Computed properties of Rb2Al2BiAsH2 (Pc)

This crystal was derived from RbInBiH (R3m) by replacing In by Al, then making a 2 + 2 superlattice of Bi and As (11-20) planes (on the ordered crystal's own axes).

How was it computed?
HSE06: hybrid DFT (VASP), gave the structure
r2SCAN: meta-GGA DFT (VASP), relaxed for itself
PET-MAD-S 1.6+D3(BJ): machine-learned potential, relaxed for itself

Computing times, on virtual CPUs of a shared Intel Xeon server
Method | k-points | One run
HSE06 (VASP) | 3×3×2 | 7.1 min on 16 CPUs
r2SCAN (VASP) | 4×4×3 | 5 min on 4 CPUs
r2SCAN+D4 (VASP) | 4×4×3 | 6.9 min on 2 CPUs
TASK (VASP) | 4×4×3 | 6.7 min on 2 CPUs
DD-r2SCANH (VASP) | 2×2×2 | 2.5 min on 12 CPUs
PET-MAD-S 1.6+D3(BJ) | n/a | under 1 s on 1 CPU
One run is the wall time to compute the 16-atom cell from scratch, at fixed geometry with those k-points, plus any analysis of its bands, orbitals and charges, which differs between methods. One run of DD-r2SCANH (VASP) leaves out the run for its permittivity. Semilocal runs correct the energies, forces and stresses of HSE06 (VASP) for a coarse k-mesh, and a single run's time leaves them out.

Spin-orbit coupling is left out of the properties listed below, though the crystal holds Bi. The HSE06 k-mesh is coarse, which can put its gap about 0.05 eV off.

Where are the atoms?
data_Rb2Al2BiAsH2
_symmetry_space_group_name_H-M 'Pc'
_symmetry_Int_Tables_number 7
_cell_length_a 7.016
_cell_length_b 8.59
_cell_length_c 7.398
_cell_angle_alpha 90
_cell_angle_beta 110.45
_cell_angle_gamma 90
loop_
_atom_site_label
_atom_site_fract_x
_atom_site_fract_y
_atom_site_fract_z
H1 0.191 0.609 0.385
H2 0.1842 0.1437 0.4091
Rb1 0.9723 0.3859 0.4988
Rb2 0.9961 0.1324 0.989
Al1 0.4432 0.6078 0.4664
Al2 0.4364 0.146 0.4943
As1 0.5683 0.6173 0.1894
Bi1 0.5786 0.1283 0.1914

What does the calculation predict?
Band gap (eV): HSE06 gives 1.98, r2SCAN gives 1.78
Formation energy (eV/atom): HSE06 gives −0.419, r2SCAN gives −0.458, PET-MAD-S 1.6+D3(BJ) gives −0.456
Volume per atom (Å³): HSE06 gives 26.11, r2SCAN gives 26.04, PET-MAD-S 1.6+D3(BJ) gives 25.43
Bulk modulus (GPa): PET-MAD-S 1.6+D3(BJ) gives 31

In HSE06 the gap is direct in this ordered cell. TASK in the program VASP disagrees on the band gap, giving 2.81 eV.

What is known of its stability?
At 0 K, PET-MAD-S 1.6+D3(BJ) finds no imaginary vibration in a supercell of 32 atoms.